Computed properties of CuBeSe2 (I-42d)

CuBeSe2 was modelled from MgBeSe2 (I-42d) by replacing Mg by Cu.

Method
We optimised the atoms and lattice with plane-wave r2SCAN in VASP, keeping the symmetry. For comparison we relaxed it with PBEsol (GPAW), the machine-learned potential PET-OMat-S and BEEF-vdW (VASP).

Computing times, on virtual CPUs of a shared Intel Xeon server
Method | k-points | One run
r2SCAN (VASP) | 9×9×9 | not given
r2SCAN (GPAW) | 9×9×9 | 3.8 min on 8 CPUs
PBEsol (GPAW) | 9×9×9 | 2.6 min on 4 CPUs
BEEF-vdW (VASP) | 9×9×9 | not given
MS2 (VASP) | 9×9×9 | not given
HSE06 (VASP) | 5×5×5 | not given
PET-OMat-S | n/a | under 1 s on 1 CPU
PBEsol+DMFT (w2dynamics) | 8×8×8 | not given
One run is the wall time to compute the 8-atom cell from scratch, at fixed geometry with those k-points, plus any analysis of its bands, orbitals and charges, which differs between methods. DMFT's k-points and times are for primitive cells, which can have fewer atoms, and one run covers its bands and all the iterations of its loop.

BEEF-vdW is a GGA with nonlocal correlation for dispersion forces, fitted with surface chemistry in mind. The density of states is a broadened average over interpolated bands, and can be 20% or more from the value at the Fermi level itself.

Structure
The crystal is tetragonal (I-42d). Its primitive cell in POSCAR format:
CuBeSe2
1.0
-2.6807 2.6807 5.2071
2.6807 -2.6807 5.2071
2.6807 2.6807 -5.2071
Be Cu Se
2 2 4
Direct
0.25 0.75 0.5
0.5 0.5 0
0.75 0.25 0.5
0 0 0
0.6027 0.625 0.4777
0.375 0.8527 0.9777
0.1473 0.125 0.5223
0.875 0.3973 0.0223

Properties
Formation energy (eV/atom): r2SCAN gives −0.503, PBEsol gives −0.397, PET-OMat-S gives −0.409, BEEF-vdW gives −0.391
Volume per atom (Å³): r2SCAN gives 18.71, PBEsol gives 18.41, PET-OMat-S gives 18.95, BEEF-vdW gives 19.48
Bulk modulus (GPa): PET-OMat-S gives 70
Density of states at E_F (states/eV per atom): r2SCAN gives 0.68, PBEsol gives 0.66, BEEF-vdW gives 0.73

It has no band gap in r2SCAN, and the states at the Fermi level are mainly Se p and Cu d. Dynamical mean-field theory (PBEsol+DMFT in w2dynamics; U = 9.4 eV and J = 0.98 eV on Cu d; a static U of 3 eV on Se p) describes the paramagnet at 600 K. Such results depend on U and J, and some true Mott insulators stay metals. The paramagnet is a Fermi liquid. It has a mass enhancement of 1.0 and no large unscreened d moment.

Stability
At 0 K, PET-OMat-S finds no imaginary vibration in a supercell of 64 atoms.